Relaxed structures: Ca3GeO

In Ca3GeO, a fraction x of the Ge atoms was replaced by Si. Every composition used one cell of 10 atoms with 2 of these sites, and the atoms and the lattice relaxed.

Ca6SiGeO2 (Imm2), relaxed in PBEsol (Quantum ESPRESSO):
{"group": "Imm2", "cell": {"a": 6.591, "b": 9.323, "c": 6.614}, "sites": [["Ca", "2a", 0, 0, 0.4632], ["Ca", "2b", 0, 0.5, 0.5369], ["Ca", "8e", 0.25, 0.2313, 0.75], ["Ge", "2b", 0, 0.5, 0.0007], ["O", "4d", 0, 0.25, 0.5], ["Si", "2a", 0, 0, 0.9992]]}
